Crystal record: SrGe4O9 (C2)

This crystal was built from CaGe4O9 (C2) by replacing Ca by Sr.

We optimised the atoms and lattice with plane-wave r2SCAN, keeping the symmetry. For comparison we relaxed it with the hybrid HSE06 and PBEsol.

Computing times, on virtual CPUs of a shared AMD EPYC server
Method | k-points | One run
r2SCAN | 5×5×7 | 2.4 min on 1 CPU
PBEsol | 5×5×7 | 68 s on 1 CPU
r2SCAN+rVV10 | 5×5×7 | 78 s on 1 CPU
HSE06 | 3×3×4 | 1.8 min on 1 CPU
HISS | 3×3×4 | 2.1 min on 1 CPU
One run is the wall time to compute the 14-atom cell from scratch, at fixed geometry with those k-points, plus any analysis of its bands, orbitals and charges, which differs between methods. Semilocal runs correct the energies, forces and stresses of HSE06 and HISS for a coarse k-mesh, and a single run's time leaves them out.

The HSE06 k-mesh is coarse, which can put its gap about 0.05 eV off.

data_SrGe4O9
_symmetry_space_group_name_H-M 'C2'
_symmetry_Int_Tables_number 5
_cell_length_a 7.298
_cell_length_b 11.421
_cell_length_c 4.662
_cell_angle_alpha 90
_cell_angle_beta 115.38
_cell_angle_gamma 90
loop_
_atom_site_label
_atom_site_fract_x
_atom_site_fract_y
_atom_site_fract_z
O1 0 0.2337 0
O2 0.3965 0.3101 0.1598
O3 0.3649 0.0717 0.1352
O4 0.1978 0.4182 0.4832
O5 0.2715 0.1747 0.6047
Sr1 0 0.0042 0
Ge1 0 0.6849 0
Ge2 0 0.5038 0.5
Ge3 0.2241 0.2832 0.3205

Property | Method and value
Band gap (eV) | r2SCAN gives 3.85, HSE06 gives 5.04, PBEsol gives 3.07
Formation energy (eV/atom) | r2SCAN gives −2.078, HSE06 gives −1.961, PBEsol gives −1.971
Volume per atom (Å³) | r2SCAN gives 12.54, HSE06 gives 12.56, PBEsol gives 12.54
Mean static permittivity | r2SCAN gives 10.6, PBEsol gives 12.0
Bulk modulus (GPa) | HSE06 gives 125, PBEsol gives 121

In r2SCAN the gap is nearly direct; the valence edge is mainly O p; the conduction edge is mainly Ge s and O s. The hybrid HISS in a DFT program disagrees on the band gap, giving 6.34 eV.

At 0 K, r2SCAN finds no imaginary vibration at the zone centre.